Relaxed structures: GaSb

Films of GaSb with (110) faces were cut to different thicknesses. Each has the bulk's composition, and bare surfaces. The in-plane lattice was held at the bulk's, and all atoms relaxed.

The (110) surface of GaSb (F-43m), 4.3 Å film, relaxed in LDA (VASP):
4
Lattice="6.0561 0 0 0 4.2823 0 0 0 15.1416" pbc="T T F"
Sb 1.753 0 6.21
Ga 2.789 2.141 7.289
Ga 5.817 0 7.853
Sb 4.781 2.141 8.932

The (110) surface of GaSb (F-43m), 8.6 Å film, relaxed in LDA (VASP):
8
Lattice="6.0561 0 0 0 4.2823 0 0 0 19.4247" pbc="T T F"
Sb 1.471 0 6.207
Ga 2.724 2.141 7.022
Ga 0.182 0 8.52
Sb 4.707 2.141 8.707
Sb 1.679 0 10.718
Ga 3.21 2.141 10.905
Ga 5.752 0 12.403
Sb 4.499 2.141 13.218

The (110) surface of GaSb (F-43m), 12.8 Å film, relaxed in LDA (VASP):
12
Lattice="6.0561 0 0 0 4.2823 0 0 0 23.7079" pbc="T T F"
Sb 1.414 0 6.219
Ga 2.677 2.141 7.009
Ga 0.135 0 8.538
Sb 4.668 2.141 8.681
Sb 1.605 0 10.732
Ga 3.126 2.141 10.829
Ga 0.098 0 12.879
Sb 4.634 2.141 12.975
Sb 1.64 0 15.027
Ga 3.163 2.141 15.17
Ga 5.706 0 16.699
Sb 4.442 2.141 17.489

The (110) surface of GaSb (F-43m), 17.1 Å film, relaxed in LDA (VASP):
16
Lattice="6.0561 0 0 0 4.2823 0 0 0 27.991" pbc="T T F"
Sb 1.387 0 6.227
Ga 2.654 2.141 7.007
Ga 0.117 0 8.55
Sb 4.648 2.141 8.672
Sb 1.58 0 10.747
Ga 3.099 2.141 10.812
Ga 0.071 0 12.896
Sb 4.614 2.141 12.95
Sb 1.586 0 15.041
Ga 3.099 2.141 15.095
Ga 0.071 0 17.179
Sb 4.608 2.141 17.244
Sb 1.619 0 19.319
Ga 3.145 2.141 19.441
Ga 5.682 0 20.984
Sb 4.415 2.141 21.764
